Fe3Al3Te4O4 (R3m)

Fe3Al3Te4O4 was derived from Fe3Al3S4O4 (R3m; itself made from Fe3O4 by substitution) by replacing S by Te.

How was it computed?
PBE: plane-wave DFT (GPAW), gave the structure
PET-OMat-S: machine-learned potential, relaxed for itself

Computing times, on virtual CPUs of a shared server
Method | k-points | One run
PBE (GPAW) | 6×6×6 | 6.9 min on 8 CPUs
PET-OMat-S | n/a | under 1 s on 1 CPU
One run is the wall time to compute the 14-atom cell from scratch, at fixed geometry with those k-points, plus any analysis of its bands, orbitals and charges, which differs between methods.

A machine-learned potential finds that this structure, once disturbed, distorts and gains at least 82 meV per atom. The density of states is a broadened average over interpolated bands, and can be 20% or more from the value at the Fermi level itself. The spins were started parallel, and another order may lie lower.

What does the calculation predict?
Method | Formation energy (eV/atom) | Spin moment per atom (μB) | Volume per atom (Å³) | Density of states within 0.4 eV of E_F (states/eV per atom)
PBE | −0.640 | 0.70 | 17.97 | 0.48
PET-OMat-S | n/a | n/a | 20.07 | n/a

It has no band gap in PBE, and the states at the Fermi level are mainly Fe d and Te p.

What is known of its stability?
At 0 K, PET-OMat-S finds almost no stiffness against one strain.

Where are the atoms?
{"space_group": "R3m (No. 160, hexagonal axes)", "abc_angstrom": [6.905, 6.905, 18.277], "angles": [90, 90, 120], "sites": [["O", "9b", 0.1852, 0.3704, 0.2144], ["O", "3a", 0, 0, 0.8896], ["Al", "3a", 0, 0, 0.5381], ["Al", "3a", 0, 0, 0.1342], ["Al", "3a", 0, 0, 0.7959], ["Te", "9b", 0.3298, 0.1649, 0.0373], ["Te", "3a", 0, 0, 0.3733], ["Fe", "9b", 0.2509, 0.1254, 0.2546]]}